Relaxed structures: SrZn2As2

In SrZn2As2, one As atom in 12 was replaced by Si or Te. All runs used one cell of 30 atoms, in which the atoms and the lattice relaxed.

SrZn2As2 (P-3m1), relaxed in PBE (VASP):
{"group": "P-3m1", "cell": {"a": 4.261, "c": 7.308}, "sites": [["As", "2d", "1/3", "2/3", 0.7294], ["Sr", "1a", 0, 0, 0], ["Zn", "2d", "1/3", "2/3", 0.3708]]}

Si substituting for As in SrZn2As2 (P-3m1), 1 in 12, relaxed in PBE (VASP):
{"group": "P31m", "cell": {"a": 7.363, "c": 14.642}, "sites": [["As", "1a", 0, 0, 0.8637], ["As", "2b", "1/3", "2/3", 0.3622], ["As", "2b", "1/3", "2/3", 0.8643], ["As", "3c", 0, 0.6663, 0.6348], ["As", "3c", 0, 0.6666, 0.1347], ["Si", "1a", 0, 0, 0.3647], ["Sr", "3c", 0, 0.3322, 0.0007], ["Sr", "3c", 0, 0.333, 0.4982], ["Zn", "1a", 0, 0, 0.1922], ["Zn", "1a", 0, 0, 0.6844], ["Zn", "2b", "1/3", "2/3", 0.1857], ["Zn", "2b", "1/3", "2/3", 0.6851], ["Zn", "3c", 0, 0.6663, 0.814], ["Zn", "3c", 0, 0.6788, 0.3176]]}

Te substituting for As in SrZn2As2 (P-3m1), 1 in 12, relaxed in PBE (VASP):
{"group": "P31m", "cell": {"a": 7.492, "c": 14.585}, "sites": [["As", "1a", 0, 0, 0.8655], ["As", "2b", "1/3", "2/3", 0.3682], ["As", "2b", "1/3", "2/3", 0.8655], ["As", "3c", 0, 0.6625, 0.1351], ["As", "3c", 0, 0.6676, 0.6383], ["Sr", "3c", 0, 0.3332, 0.9978], ["Sr", "3c", 0, 0.3397, 0.5073], ["Te", "1a", 0, 0, 0.3604], ["Zn", "1a", 0, 0, 0.1658], ["Zn", "1a", 0, 0, 0.6866], ["Zn", "2b", "1/3", "2/3", 0.181], ["Zn", "2b", "1/3", "2/3", 0.6873], ["Zn", "3c", 0, 0.6291, 0.3095], ["Zn", "3c", 0, 0.6664, 0.8179]]}
